Relaxed structures: In3Al2BN6

In In3Al2BN6, every In atom was replaced by Sc, Ga or Y. Each began in the structure of In3Al2BN6, and the atoms and the lattice relaxed within its symmetry.

In3Al2BN6 (P3m1), unstable to distortion according to a learned potential, relaxed in PBE (VASP):
{"group": "P3m1", "cell": {"a": 3.273, "c": 16.213}, "sites": [["Al", "1a", 0, 0, 0.1568], ["Al", "1c", "2/3", "1/3", 0.6894], ["B", "1a", 0, 0, 0.8394], ["In", "1a", 0, 0, 0.5184], ["In", "1c", "2/3", "1/3", 0.329], ["In", "1c", "2/3", "1/3", 0.9859], ["N", "1a", 0, 0, 0.2713], ["N", "1a", 0, 0, 0.6529], ["N", "1a", 0, 0, 0.9303], ["N", "1c", "2/3", "1/3", 0.1203], ["N", "1c", "2/3", "1/3", 0.4605], ["N", "1c", "2/3", "1/3", 0.806]]}

In3Al2BN6 (P3m1), unstable to distortion according to a learned potential, relaxed in LAK (VASP):
{"group": "P3m1", "cell": {"a": 3.282, "c": 16.187}, "sites": [["Al", "1a", 0, 0, 0.1572], ["Al", "1c", "2/3", "1/3", 0.6895], ["B", "1a", 0, 0, 0.8399], ["In", "1a", 0, 0, 0.5182], ["In", "1c", "2/3", "1/3", 0.3282], ["In", "1c", "2/3", "1/3", 0.9856], ["N", "1a", 0, 0, 0.2711], ["N", "1a", 0, 0, 0.653], ["N", "1a", 0, 0, 0.9309], ["N", "1c", "2/3", "1/3", 0.1206], ["N", "1c", "2/3", "1/3", 0.4604], ["N", "1c", "2/3", "1/3", 0.8056]]}

Ga3Al2BN6 (P3m1), unstable to distortion according to a learned potential, relaxed in r2SCAN (VASP):
{"group": "P3m1", "cell": {"a": 3.072, "c": 15.001}, "sites": [["Al", "1a", 0, 0, 0.1596], ["Al", "1c", "2/3", "1/3", 0.6798], ["B", "1a", 0, 0, 0.8412], ["Ga", "1a", 0, 0, 0.5086], ["Ga", "1c", "2/3", "1/3", 0.3324], ["Ga", "1c", "2/3", "1/3", 0.9883], ["N", "1a", 0, 0, 0.2844], ["N", "1a", 0, 0, 0.6383], ["N", "1a", 0, 0, 0.942], ["N", "1c", "2/3", "1/3", 0.118], ["N", "1c", "2/3", "1/3", 0.4613], ["N", "1c", "2/3", "1/3", 0.8061]]}

Y3Al2BN6 (P3m1), unstable to distortion according to a learned potential, relaxed in LAK (VASP):
{"group": "P3m1", "cell": {"a": 3.428, "c": 16.38}, "sites": [["Al", "1a", 0, 0, 0.155], ["Al", "1c", "2/3", "1/3", 0.6956], ["B", "1a", 0, 0, 0.8414], ["N", "1a", 0, 0, 0.2676], ["N", "1a", 0, 0, 0.6608], ["N", "1a", 0, 0, 0.9288], ["N", "1c", "2/3", "1/3", 0.1206], ["N", "1c", "2/3", "1/3", 0.4615], ["N", "1c", "2/3", "1/3", 0.8108], ["Y", "1a", 0, 0, 0.5187], ["Y", "1c", "2/3", "1/3", 0.3213], ["Y", "1c", "2/3", "1/3", 0.9779]]}

Y3Al2BN6 (P3m1), held on the lattice of In3Al2BN6, relaxed in r2SCAN (VASP):
{"group": "P3m1", "cell": {"a": 3.249, "c": 16.089}, "sites": [["Al", "1a", 0, 0, 0.1542], ["Al", "1c", "2/3", "1/3", 0.6955], ["B", "1a", 0, 0, 0.8374], ["N", "1a", 0, 0, 0.2663], ["N", "1a", 0, 0, 0.6616], ["N", "1a", 0, 0, 0.9259], ["N", "1c", "2/3", "1/3", 0.1206], ["N", "1c", "2/3", "1/3", 0.4613], ["N", "1c", "2/3", "1/3", 0.81], ["Y", "1a", 0, 0, 0.5221], ["Y", "1c", "2/3", "1/3", 0.3242], ["Y", "1c", "2/3", "1/3", 0.981]]}

Y3Al2BN6 (P3m1), held on the lattice of In3Al2BN6, relaxed in PBE (VASP):
{"group": "P3m1", "cell": {"a": 3.273, "c": 16.213}, "sites": [["Al", "1a", 0, 0, 0.1545], ["Al", "1c", "2/3", "1/3", 0.6952], ["B", "1a", 0, 0, 0.8375], ["N", "1a", 0, 0, 0.2669], ["N", "1a", 0, 0, 0.661], ["N", "1a", 0, 0, 0.9259], ["N", "1c", "2/3", "1/3", 0.1204], ["N", "1c", "2/3", "1/3", 0.4615], ["N", "1c", "2/3", "1/3", 0.81], ["Y", "1a", 0, 0, 0.5218], ["Y", "1c", "2/3", "1/3", 0.3245], ["Y", "1c", "2/3", "1/3", 0.9809]]}
